Relaxed structures: Sn6Ge7Si3

One point defect at a time was put into Sn6Ge7Si3: Ge vacancy (site 2 of 7); Ge-on-Sn antisite (site 3 of 6); Si interstitial. The perfect cell has 32 atoms. Its lattice was held, and the atoms relaxed.

A neutral Ge vacancy (site 2 of 7) in Sn6Ge7Si3 (Pm), 32-atom cell, relaxed in r2SCAN:
31
Lattice="0 8.4315 0 -7.3072 4.2158 -0.006 0.0114 -4.2158 13.8569" pbc="T T T"
Sn -3.616 2.145 1.441
Sn -7.203 4.216 1.447
Sn -3.616 6.286 1.441
Ge -1.999 4.216 1.984
Ge -6.173 6.598 2.254
Ge -2.366 8.432 2.288
Ge -6.173 10.265 2.254
Ge -2.21 4.216 4.572
Ge -2.375 0 4.751
Ge -6.018 2.121 4.771
Ge -6.018 6.311 4.771
Ge -3.526 2.161 5.441
Ge -3.526 6.27 5.441
Ge -7.284 4.216 5.578
Ge -7.21 8.432 5.616
Sn -3.477 2.195 8.112
Sn -3.477 6.236 8.112
Sn -0.211 0 8.271
Sn -0.142 4.216 8.308
Sn -4.822 8.432 9.126
Sn -4.973 4.216 9.311
Si -1.239 -2.116 9.404
Si -1.239 2.116 9.404
Si -1.363 -2.189 11.84
Si -1.363 2.189 11.84
Sn -4.876 0 11.918
Sn -5.016 4.216 12.128
Ge -0.19 4.216 12.637
Si -3.581 2.149 12.696
Si -3.581 6.283 12.696
Sn -0.419 0 13.14

A neutral Ge vacancy (site 2 of 7) in Sn6Ge7Si3 (Pm), 32-atom cell, relaxed in PBEsol:
31
Lattice="0 8.3926 0 -7.2963 4.1963 -0.0094 0.0179 -4.1963 13.8246" pbc="T T T"
Sn -3.602 2.194 1.471
Sn -7.174 4.196 1.454
Sn -3.602 6.198 1.471
Ge -1.815 4.196 1.993
Ge -6.21 6.658 2.207
Ge -6.21 10.128 2.207
Ge -2.373 8.393 2.255
Ge -2.227 4.196 4.567
Ge -2.38 0 4.725
Ge -6.033 2.094 4.734
Ge -6.033 6.298 4.734
Ge -3.545 2.15 5.401
Ge -3.545 6.243 5.401
Ge -7.277 4.196 5.534
Ge -7.22 8.393 5.614
Sn -3.464 2.214 8.071
Sn -3.464 6.178 8.071
Sn -0.221 0 8.228
Sn -0.132 4.196 8.303
Sn -4.794 0 9.107
Sn -4.99 4.196 9.326
Si -1.239 -2.104 9.384
Si -1.239 2.104 9.384
Si -1.344 -2.173 11.813
Si -1.344 2.173 11.813
Sn -4.86 0 11.899
Sn -4.989 4.196 12.144
Ge -0.182 4.196 12.616
Si -3.551 2.127 12.69
Si -3.551 6.266 12.69
Sn -0.402 0 13.111

A neutral Ge-on-Sn antisite (site 3 of 6) in Sn6Ge7Si3 (Pm), 32-atom cell, relaxed in r2SCAN:
32
Lattice="0 8.4315 0 -7.3072 4.2158 -0.006 0.0114 -4.2158 13.8569" pbc="T T T"
Sn -0.025 0.008 1.305
Sn -0.025 4.207 1.305
Sn -3.622 6.324 1.301
Sn -3.607 2.108 1.351
Ge -6.084 10.539 2.233
Ge -2.431 4.233 2.298
Ge -6.069 6.324 2.263
Ge -2.431 8.414 2.298
Ge -2.424 -0.012 4.754
Ge -6.085 2.108 4.765
Ge -2.424 4.228 4.754
Ge -6.064 6.324 4.802
Ge -0.023 0.004 5.533
Ge -3.61 2.108 5.46
Ge -0.023 4.212 5.533
Ge -3.597 6.324 5.593
Sn -3.508 2.108 8.081
Ge -3.49 6.324 8.088
Sn -0.14 0.001 8.204
Sn -0.14 4.214 8.204
Sn -4.82 4.306 9.018
Sn -4.82 8.341 9.018
Si -1.231 2.108 9.247
Si -1.328 6.324 9.181
Si -1.287 -2.108 11.645
Si -1.258 2.108 11.677
Sn -4.829 -0.016 11.802
Sn -4.829 4.232 11.802
Ge -0.141 -0.01 12.48
Ge -0.141 4.226 12.48
Si -3.504 2.108 12.556
Si -3.496 6.324 12.609

A neutral Ge-on-Sn antisite (site 3 of 6) in Sn6Ge7Si3 (Pm), 32-atom cell, relaxed in PBEsol:
32
Lattice="0 8.3926 0 -7.2963 4.1963 -0.0094 0.0179 -4.1963 13.8246" pbc="T T T"
Sn -0.022 0.009 1.283
Sn -3.6 2.098 1.343
Sn -0.022 4.187 1.283
Sn -3.621 6.294 1.283
Ge -6.076 10.491 2.228
Ge -2.423 4.218 2.289
Ge -6.063 6.294 2.26
Ge -2.423 8.371 2.289
Ge -2.417 -0.014 4.743
Ge -2.417 4.21 4.743
Ge -6.074 2.098 4.757
Ge -6.049 6.294 4.795
Ge -3.604 2.098 5.439
Ge -0.019 0.004 5.524
Ge -0.019 4.192 5.524
Ge -3.591 6.294 5.575
Sn -3.499 2.098 8.057
Ge -3.48 6.294 8.063
Sn -0.145 0 8.189
Sn -0.145 4.196 8.189
Sn -4.816 4.288 9.002
Sn -4.816 8.301 9.002
Si -1.231 2.098 9.24
Si -1.329 6.294 9.175
Si -1.273 -2.098 11.625
Si -1.241 2.098 11.662
Sn -4.812 -0.018 11.781
Sn -4.812 4.214 11.781
Ge -0.134 -0.012 12.432
Ge -0.134 4.208 12.432
Si -3.485 2.098 12.514
Si -3.475 6.294 12.577

A neutral Si interstitial in Sn6Ge7Si3 (Pm), 32-atom cell, relaxed in r2SCAN:
33
Lattice="0 8.4315 0 -7.3072 4.2158 -0.006 0.0114 -4.2158 13.8569" pbc="T T T"
Sn -0.022 -0.115 1.211
Sn -0.047 4.213 1.277
Sn -3.603 6.238 1.256
Sn -3.656 2.045 1.453
Ge -6.124 6.261 2.008
Ge -2.455 4.162 2.33
Ge -2.431 8.344 2.251
Ge -6.118 10.488 2.302
Ge -6.223 6.27 4.465
Ge -2.517 8.35 4.701
Ge -2.568 4.179 4.782
Ge -6.206 10.483 4.78
Ge -3.833 6.295 5.342
Ge -0.097 -0.01 5.437
Ge -0.131 4.12 5.404
Ge -3.725 2.011 5.46
Sn -4.84 6.393 7.746
Sn -7.09 8.172 8.015
Sn -3.452 1.817 8.111
Sn -7.031 4.348 8.071
Si -1.097 2.038 9.215
Sn -3.445 4.481 9.299
Si -3.514 -0.516 9.369
Sn -6.191 2.026 9.525
Si -1.653 6.448 9.625
Si -1.201 2.057 11.621
Sn -4.69 -0.114 11.708
Sn -4.745 4.167 11.821
Si -1.255 -2.144 11.923
Ge -0.051 4.122 12.408
Ge -0.086 0 12.487
Si -3.424 2.026 12.525
Si -3.481 6.251 12.783

A neutral Si interstitial in Sn6Ge7Si3 (Pm), 32-atom cell, relaxed in PBEsol:
33
Lattice="0 8.3926 0 -7.2963 4.1963 -0.0094 0.0179 -4.1963 13.8246" pbc="T T T"
Sn -0.033 -0.113 1.165
Sn -0.054 4.193 1.236
Sn -3.628 6.196 1.265
Sn -3.619 2.028 1.423
Ge -6.141 6.232 2.04
Ge -2.435 4.15 2.346
Ge -2.417 8.281 2.257
Ge -6.095 10.445 2.256
Ge -6.229 6.24 4.513
Ge -2.507 8.296 4.709
Ge -6.207 10.433 4.747
Ge -2.559 4.172 4.804
Ge -3.733 2 5.388
Ge -3.847 6.267 5.39
Ge -0.102 -0.026 5.475
Ge -0.131 4.112 5.454
Sn -4.916 6.345 7.791
Sn -3.524 1.765 8.023
Sn -7.096 4.262 8.135
Sn -7.142 8.222 8.098
Si -1.188 2.04 9.184
Sn -3.37 4.441 9.241
Si -3.496 -0.52 9.347
Si -1.579 -1.928 9.429
Sn -6.008 2.029 9.663
Si -1.226 2.05 11.582
Sn -4.653 -0.134 11.689
Si -1.179 -2.126 11.758
Sn -4.708 4.178 11.768
Ge -0.039 4.101 12.322
Ge -0.073 0.008 12.405
Si -3.426 2.026 12.509
Si -3.374 6.223 12.712
